Orthorhombic RbK2Ni2O4 from first principles

The starting structure is that of K3Cu2O4 (Cmcm), with Cu replaced by Ni, and the K on one of its sites replaced by Rb.

Method
VASP relaxed the atoms and the lattice in PBE+U, with PBE PAW potentials (O, K_sv, Ni_pv, Rb_sv), a 520 eV cutoff, Gaussian smearing of 0.05 eV, U = 6.2 eV on Ni d and 5×5×2 k-points along the computed cell's own vectors. r2SCAN was run once at that geometry, with no U, from the same starting spins. The spins are collinear and spin–orbit coupling is left out, so no moment has an orbital part. An atom's moment is the part within a sphere round it, so the atoms' moments needn't add up to the cell's. In a test, such moments on V to Ni lay typically 0.2 to 0.4 μB from measured ordered moments. In a test, a search of spin orders like the one below ended with antiparallel spins for three in four known antiferromagnets, and with parallel ones for seven in eight ferromagnets.

Computing times, on virtual CPUs of a shared server
Method | k-points | Work | Runs | Total CPU time
PBE+U (VASP) | 5×5×2 | 1 cell of 18 atoms, relaxed | 9 | 7.4 h
r2SCAN (VASP) | 5×5×2 | 1 cell of 18 atoms, fixed geometry | 1 | 44 min
A total includes any relaxation, mostly from another method's geometry, and further runs for band edges, spin states, other properties or references, whose cells and meshes can differ.

The PBE+U formation energy is against the pure elements, each relaxed by the same method but with no U on Ni. It includes the fitted corrections of Wang et al. (2021) that the Materials Project uses: −0.687 eV for each O and −2.541 eV for each Ni. In a test on known compounds, such values lay typically 0.05 eV per atom from measured enthalpies, and over 0.18 in one case of ten. It doesn't show whether the crystal is stable against other compounds.

Structure
The crystal is orthorhombic, Cmcm (No. 63), with a = 6.193 Å, b = 9.222 Å, c = 10.708 Å. These and the sites are of the conventional cell, and the computed one has 18 atoms.

Element | Site | Position | Spin moment in PBE+U (μB) | Spin moment in r2SCAN (μB)
O | 16h | 0.3007, 0.4332, 0.1151 | −0.01 | 0.07
K | 8f | 0, 0.6474, 0.0730 | 0.00 | 0.00
Ni | 4a | 0, 0, 0 | 1.02 | 0.42
Ni | 4c | 0, 0.0689, 3/4 | 0.00 | 0.29
Rb | 4c | 0, 0.2803, 1/4 | 0.00 | 0.00

Results
Net spin moment of the 18-atom cell: PBE+U gives 2.00 μB, r2SCAN gives 2.01 μB
Formation energy: PBE+U gives −1.293 eV/atom
Volume: PBE+U gives 16.99 Å³ per atom

In PBE+U the state given has parallel spins, and a gap at the computed k-points. Its spins started with sizes of 1 μB on Ni. The crystal was first relaxed from a start with parallel spins, and one other pattern of signs was then tried at that geometry. The first state is the one given. The other had antiparallel spins that cancel, and lay within 1 meV per atom of Ni of it, above or below. So small a difference leaves the true order open. The relaxation kept the symmetry of the atoms and their starting spins. Any distortions of under 0.02 Å were then averaged out. r2SCAN reached another spin state than PBE+U did.